Relaxed structures: ScSbS

In ScSbS, a fraction x of the S atoms was replaced by Se. Every composition used one cell of 12 atoms with 4 of these sites, and the atoms and the lattice relaxed.

Sc4Sb4SeS3 (I4mm), unstable to distortion according to a learned potential, relaxed in PBEsol (VASP):
{"group": "I4mm", "cell": {"a": 5.621, "c": 16.271}, "sites": [["S", "2a", 0, 0, 0.5627], ["S", "4b", 0, 0.5, 0.4382], ["Sb", "8c", 0.2499, 0.2499, 0.2503], ["Sc", "2a", 0, 0, 0.4074], ["Sc", "2a", 0, 0, 0.8992], ["Sc", "4b", 0, 0.5, 0.0957], ["Se", "2a", 0, 0, 0.0617]]}

Sc2Sb2SeS (P4mm), relaxed in r2SCAN (VASP):
{"group": "P4mm", "cell": {"a": 4.024, "c": 8.333}, "sites": [["S", "1b", 0.5, 0.5, 0.6213], ["Sb", "2c", 0, 0.5, 0.9981], ["Sc", "1a", 0, 0, 0.6974], ["Sc", "1b", 0.5, 0.5, 0.308], ["Se", "1a", 0, 0, 0.377]]}

Sc2Sb2SeS (P4mm), relaxed in PBEsol (VASP):
{"group": "P4mm", "cell": {"a": 3.989, "c": 8.195}, "sites": [["S", "1b", 0.5, 0.5, 0.6229], ["Sb", "2c", 0, 0.5, 0.9986], ["Sc", "1a", 0, 0, 0.6985], ["Sc", "1b", 0.5, 0.5, 0.3061], ["Se", "1a", 0, 0, 0.3754]]}

Sc4Sb4Se3S (I4mm), relaxed in PBEsol (VASP):
{"group": "I4mm", "cell": {"a": 5.661, "c": 16.515}, "sites": [["S", "2a", 0, 0, 0.438], ["Sb", "8c", 0.2499, 0.2499, 0.7505], ["Sc", "2a", 0, 0, 0.1034], ["Sc", "2a", 0, 0, 0.5948], ["Sc", "4b", 0, 0.5, 0.3995], ["Se", "2a", 0, 0, 0.9391], ["Se", "4b", 0, 0.5, 0.0619]]}

ScSbSe (P4/nmm), relaxed in r2SCAN (VASP):
{"group": "P4/nmm", "origin": 2, "cell": {"a": 4.051, "c": 8.456}, "sites": [["Sb", "2a", 0.25, 0.75, 0], ["Sc", "2c", 0.25, 0.25, 0.7015], ["Se", "2c", 0.25, 0.25, 0.3777]]}

ScSbSe (P4/nmm), relaxed in PBEsol (VASP):
{"group": "P4/nmm", "origin": 2, "cell": {"a": 4.015, "c": 8.316}, "sites": [["Sb", "2a", 0.25, 0.75, 0], ["Sc", "2c", 0.25, 0.25, 0.7036], ["Se", "2c", 0.25, 0.25, 0.3769]]}
